Relaxed structures: Zr2Ti2Te3Se5

In a sheet of Zr2Ti2Te3Se5, every Ti atom was replaced by Mo, Sn or Pt. Each began in the structure of Zr2Ti2Te3Se5, and the atoms and the in-plane lattice relaxed within its symmetry.

A sheet of Zr2Ti2Te3Se5, relaxed in PBE (VASP):
12
Lattice="0 -7.4279 0 6.4885 3.7139 0 0 0 16.3212" pbc="T T F"
Te 2.114 -3.714 6.288
Te 2.059 0 6.311
Se 5.473 -1.828 6.675
Se 5.473 1.828 6.675
Zr 3.253 -5.534 8.212
Zr 3.253 -1.894 8.212
Ti 0.007 0 8.214
Ti 6.427 0 8.156
Se 1.024 -5.595 9.675
Se 1.024 -1.833 9.675
Se 4.395 -3.714 9.762
Te 4.43 0 10.071

A sheet of Zr2Mo2Te3Se5, unstable to distortion according to a learned potential, relaxed in PBE (VASP):
12
Lattice="0 -7.1758 0 6.2036 3.5879 0 0 0 16.8013" pbc="T T F"
Te 1.999 -3.588 6.455
Te 1.987 0 6.454
Se 5.226 -1.781 6.79
Se 5.226 1.781 6.79
Mo 0.001 -3.588 8.396
Mo 6.201 -3.588 8.393
Zr 3.133 -1.807 8.435
Zr 3.133 1.807 8.435
Se 0.956 -5.4 9.994
Se 0.956 -1.776 9.994
Se 4.195 -3.588 10.068
Te 4.21 0 10.382

A sheet of Zr2Sn2Te3Se5, relaxed in PBE (VASP):
12
Lattice="0 -7.6742 0 6.9768 3.8371 0 0 0 16.829" pbc="T T F"
Te 2.405 -3.837 6.601
Te 2.535 0 6.574
Se 5.592 -1.91 6.836
Se 5.592 1.91 6.836
Sn 0.088 0 8.139
Sn 6.969 0 8.294
Zr 3.527 -5.704 8.64
Zr 3.527 -1.971 8.64
Se 1.144 -5.804 9.871
Se 1.144 -1.87 9.871
Se 4.663 -3.837 10.071
Te 4.675 0 10.377

A sheet of Zr2Pt2Te3Se5, relaxed in PBE (VASP):
12
Lattice="0 -7.6325 0 6.3214 3.8162 0 0 0 16.7839" pbc="T T F"
Se 5.329 -1.899 6.725
Se 5.329 1.899 6.725
Te 2.03 -3.816 6.758
Te 2.052 0 6.779
Pt 6.129 -3.816 8.282
Pt 6.117 0 8.318
Zr 3.487 -1.939 8.528
Zr 3.487 1.939 8.528
Se 0.898 -5.738 9.589
Se 0.898 -1.894 9.589
Se 4.24 -3.816 10.201
Te 4.254 0 10.46

A sheet of Zr2Sn2Te3Se5, held on the lattice of Zr2Ti2Te3Se5, relaxed in PBE (VASP):
12
Lattice="0 -7.453 0 6.4831 3.7265 0 0 0 16.3212" pbc="T T F"
Te 2.232 -3.726 6.29
Te 2.319 0 6.281
Se 5.232 -1.865 6.486
Se 5.232 1.865 6.486
Sn 0.035 0 8.021
Sn 6.457 0 8.074
Zr 3.311 -1.893 8.348
Zr 3.311 1.893 8.348
Se 1.061 -5.586 9.736
Se 1.061 -1.867 9.736
Se 4.366 -3.726 9.894
Te 4.281 0 10.228
